Relaxed structures: Ge2MnSe4

Hydrostatic pressure was applied to Ge2MnSe4. The atoms and the lattice relaxed at each pressure.

Ge2MnSe4 (R-3m), spin-polarized, relaxed in rVV10:
{"group": "R-3m", "cell": {"a": 3.75, "c": 40.369}, "sites": [["Ge", "6c", 0, 0, 0.2398], ["Mn", "3a", 0, 0, 0], ["Se", "6c", 0, 0, 0.1287], ["Se", "6c", 0, 0, 0.3671]]}

Ge2MnSe4 (R-3m), at 1 GPa, spin-polarized, relaxed in r2SCAN+rVV10:
{"group": "R-3m", "cell": {"a": 3.693, "c": 38.058}, "sites": [["Ge", "6c", 0, 0, 0.2422], ["Mn", "3a", 0, 0, 0], ["Se", "6c", 0, 0, 0.1273], ["Se", "6c", 0, 0, 0.3707]]}

Ge2MnSe4 (R-3m), at 1 GPa, spin-polarized, relaxed in rVV10:
{"group": "R-3m", "cell": {"a": 3.718, "c": 39.791}, "sites": [["Ge", "6c", 0, 0, 0.2398], ["Mn", "3a", 0, 0, 0], ["Se", "6c", 0, 0, 0.1293], ["Se", "6c", 0, 0, 0.3673]]}

Ge2MnSe4 (R-3m), at 2 GPa, spin-polarized, relaxed in r2SCAN+rVV10:
{"group": "R-3m", "cell": {"a": 3.677, "c": 37.64}, "sites": [["Ge", "6c", 0, 0, 0.242], ["Mn", "3a", 0, 0, 0], ["Se", "6c", 0, 0, 0.128], ["Se", "6c", 0, 0, 0.3712]]}

Ge2MnSe4 (R-3m), at 2 GPa, spin-polarized, relaxed in rVV10:
{"group": "R-3m", "cell": {"a": 3.698, "c": 39.238}, "sites": [["Ge", "6c", 0, 0, 0.2399], ["Mn", "3a", 0, 0, 0], ["Se", "6c", 0, 0, 0.1298], ["Se", "6c", 0, 0, 0.3678]]}

Ge2MnSe4 (R-3m), at 3 GPa, spin-polarized, relaxed in r2SCAN+rVV10:
{"group": "R-3m", "cell": {"a": 3.661, "c": 37.298}, "sites": [["Ge", "6c", 0, 0, 0.2418], ["Mn", "3a", 0, 0, 0], ["Se", "6c", 0, 0, 0.1286], ["Se", "6c", 0, 0, 0.3716]]}

Ge2MnSe4 (R-3m), at 3 GPa, spin-polarized, relaxed in rVV10:
{"group": "R-3m", "cell": {"a": 3.68, "c": 38.786}, "sites": [["Ge", "6c", 0, 0, 0.24], ["Mn", "3a", 0, 0, 0], ["Se", "6c", 0, 0, 0.1301], ["Se", "6c", 0, 0, 0.3682]]}
